Relaxed structures: RbLiSe

In RbLiSe, every Se atom was replaced by S or Te. Each began in the structure of RbLiSe, and the atoms and the lattice relaxed within its symmetry.

RbLiSe (P-6m2), relaxed in AM05 (ABINIT):
{"group": "P-6m2", "cell": {"a": 4.409, "c": 5.069}, "sites": [["Li", "1b", 0, 0, 0.5], ["Rb", "1e", "2/3", "1/3", 0], ["Se", "1d", "1/3", "2/3", 0.5]]}

RbLiSe (P-6m2), relaxed in r2SCAN (VASP):
{"group": "P-6m2", "cell": {"a": 4.399, "c": 5.049}, "sites": [["Li", "1b", 0, 0, 0.5], ["Rb", "1e", "2/3", "1/3", 0], ["Se", "1d", "1/3", "2/3", 0.5]]}

RbLiS (P-6m2), relaxed in PBEsol (GPAW):
{"group": "P-6m2", "cell": {"a": 4.191, "c": 4.835}, "sites": [["Li", "1b", 0, 0, 0.5], ["Rb", "1e", "2/3", "1/3", 0], ["S", "1d", "1/3", "2/3", 0.5]]}

RbLiS (P-6m2), relaxed in AM05 (ABINIT):
{"group": "P-6m2", "cell": {"a": 4.209, "c": 4.92}, "sites": [["Li", "1b", 0, 0, 0.5], ["Rb", "1e", "2/3", "1/3", 0], ["S", "1d", "1/3", "2/3", 0.5]]}

RbLiTe (P-6m2), relaxed in AM05 (ABINIT):
{"group": "P-6m2", "cell": {"a": 4.751, "c": 5.298}, "sites": [["Li", "1b", 0, 0, 0.5], ["Rb", "1e", "2/3", "1/3", 0], ["Te", "1d", "1/3", "2/3", 0.5]]}

RbLiTe (P-6m2), relaxed in r2SCAN (VASP):
{"group": "P-6m2", "cell": {"a": 4.762, "c": 5.285}, "sites": [["Li", "1b", 0, 0, 0.5], ["Rb", "1e", "2/3", "1/3", 0], ["Te", "1d", "1/3", "2/3", 0.5]]}

RbLiS (P-6m2), held on the lattice of RbLiSe, relaxed in PBEsol (GPAW):
{"group": "P-6m2", "cell": {"a": 4.385, "c": 4.967}, "sites": [["Li", "1b", 0, 0, 0.5], ["Rb", "1e", "2/3", "1/3", 0], ["S", "1d", "1/3", "2/3", 0.5]]}

RbLiS (P-6m2), held on the lattice of RbLiSe, relaxed in AM05 (ABINIT):
{"group": "P-6m2", "cell": {"a": 4.409, "c": 5.069}, "sites": [["Li", "1b", 0, 0, 0.5], ["Rb", "1e", "2/3", "1/3", 0], ["S", "1d", "1/3", "2/3", 0.5]]}

RbLiS (P-6m2), held on the lattice of RbLiSe, relaxed in r2SCAN (VASP):
{"group": "P-6m2", "cell": {"a": 4.399, "c": 5.049}, "sites": [["Li", "1b", 0, 0, 0.5], ["Rb", "1e", "2/3", "1/3", 0], ["S", "1d", "1/3", "2/3", 0.5]]}
